Relaxed structures: SnGeSSe3

The amount of Al in a sheet of SnGeSSe3 was varied, by putting it in place of one Ge atom in cells of 36 and 24 atoms. In each cell the atoms and the in-plane lattice relaxed.

A sheet of SnGeSSe3, relaxed in r2SCAN (VASP):
6
Lattice="3.6809 0 0 0 6.3778 0 0 0 16.1966" pbc="T T F"
Se 1.84 5.208 6.528
S 0 2.206 6.734
Sn 0 0.015 8.081
Ge 1.84 3.176 8.116
Se 0 4.19 9.621
Se 1.84 1.15 9.658

Al substituting for Ge in a sheet of SnGeSSe3, 16.7% Al, relaxed in r2SCAN (VASP):
36
Lattice="0 -12.8061 0 10.8989 6.403 0 0 0 16.1966" pbc="T T F"
Se 5.459 -7.571 6.504
Se 1.816 -7.546 6.491
Se 1.816 -1.175 6.516
Se 5.442 -1.168 6.526
Se 9.073 -1.168 6.504
Se 9.09 5.235 6.526
S 3.665 -10.606 6.727
S 3.638 -4.193 6.744
S 7.258 -4.193 6.744
S 10.867 -4.203 6.727
S 7.274 2.21 6.744
S 10.894 2.211 6.744
Al 1.816 -9.639 8.045
Sn 0.011 -12.773 8.095
Sn 0.014 -6.42 8.076
Sn 3.619 -6.42 8.076
Sn 7.264 -6.394 8.09
Ge 1.816 -3.224 8.113
Ge 5.451 -3.227 8.113
Ge 9.123 -3.228 8.102
Sn 3.622 0.033 8.095
Sn 7.268 0.009 8.09
Ge 5.409 3.175 8.102
Ge 9.081 3.176 8.113
Se 0 -8.595 9.61
Se 3.633 -8.595 9.61
Se 3.638 -2.191 9.625
Se 7.263 -2.196 9.622
Se 7.269 4.207 9.622
Se 10.894 4.212 9.625
Se 1.816 -11.631 9.675
Se 1.816 -5.23 9.683
Se 5.44 -5.239 9.679
Se 9.075 -5.232 9.692
Se 5.457 1.171 9.692
Se 9.092 1.164 9.679

Al substituting for Ge in a sheet of SnGeSSe3, 16.7% Al, relaxed in PBEsol (GPAW):
36
Lattice="0 -12.6924 0 10.7835 6.3462 0 0 0 16.1966" pbc="T T F"
Se 1.797 -7.482 6.475
Se 5.404 -7.514 6.495
Se 1.797 -1.173 6.509
Se 5.383 -1.163 6.518
Se 8.974 -1.168 6.495
Se 8.995 5.183 6.518
S 3.628 -10.516 6.708
S 3.601 -4.156 6.728
S 7.179 -4.157 6.731
S 10.75 -4.17 6.708
S 7.199 2.189 6.731
S 10.777 2.19 6.728
Al 1.797 -9.552 8.034
Sn 0.01 -12.659 8.103
Sn 0.014 -6.364 8.079
Sn 3.58 -6.364 8.079
Sn 7.187 -6.339 8.098
Ge 1.797 -3.193 8.105
Ge 5.392 -3.197 8.105
Ge 9.02 -3.197 8.096
Sn 3.584 0.033 8.103
Sn 7.191 0.007 8.098
Ge 5.358 3.149 8.096
Ge 8.986 3.149 8.105
Se 0.007 -8.525 9.623
Se 3.588 -8.525 9.623
Se 3.602 -2.175 9.638
Se 7.185 -2.184 9.636
Se 7.193 4.163 9.636
Se 10.776 4.171 9.638
Se 1.797 -11.51 9.692
Se 1.797 -5.169 9.694
Se 5.378 -5.182 9.692
Se 8.976 -5.17 9.707
Se 5.402 1.176 9.707
Se 9 1.164 9.692

Al substituting for Ge in a sheet of SnGeSSe3, 25% Al, spin-polarized, relaxed in r2SCAN (VASP):
24
Lattice="7.2518 6.3883 0 -7.2518 6.3883 0 0 0 16.1966" pbc="T T F"
Se -5.439 5.221 6.508
Se -1.82 5.22 6.513
Se 1.813 5.248 6.498
Se 5.446 5.22 6.513
S -0.031 2.195 6.724
S -3.595 8.583 6.724
S 0.006 8.594 6.752
S 3.62 8.594 6.752
Al 1.813 3.158 8.039
Sn 0.007 0.027 8.087
Ge -1.78 3.166 8.099
Sn -3.633 6.416 8.087
Sn 0.012 6.376 8.086
Sn 3.614 6.376 8.086
Ge -1.846 9.554 8.099
Ge 1.813 9.557 8.118
Se -3.624 4.202 9.625
Se 0.003 4.198 9.622
Se 3.623 4.198 9.622
Se -0.002 10.59 9.625
Se -5.439 7.568 9.679
Se -1.807 7.559 9.692
Se 1.813 7.552 9.705
Se 5.433 7.559 9.692

Al substituting for Ge in a sheet of SnGeSSe3, 25% Al, spin-polarized, relaxed in PBEsol (GPAW):
24
Lattice="7.1765 6.3316 0 -7.1765 6.3316 0 0 0 16.1966" pbc="T T F"
Se -5.382 5.167 6.504
Se -1.805 5.165 6.504
Se 1.794 5.197 6.482
Se 5.393 5.165 6.504
S -0.032 2.169 6.706
S -3.556 8.501 6.706
S 0.004 8.518 6.737
S 3.584 8.518 6.737
Al 1.794 3.132 8.03
Sn 0.007 0.027 8.098
Ge -1.766 3.14 8.093
Sn 0.011 6.318 8.088
Sn 3.577 6.318 8.088
Sn -3.595 6.358 8.098
Ge -1.822 9.472 8.093
Ge 1.794 9.476 8.112
Se -3.585 4.159 9.638
Se 0.008 4.155 9.634
Se 3.581 4.155 9.634
Se -0.004 10.49 9.638
Se -5.382 7.519 9.696
Se -1.783 7.505 9.706
Se 1.794 7.497 9.715
Se 5.371 7.505 9.706
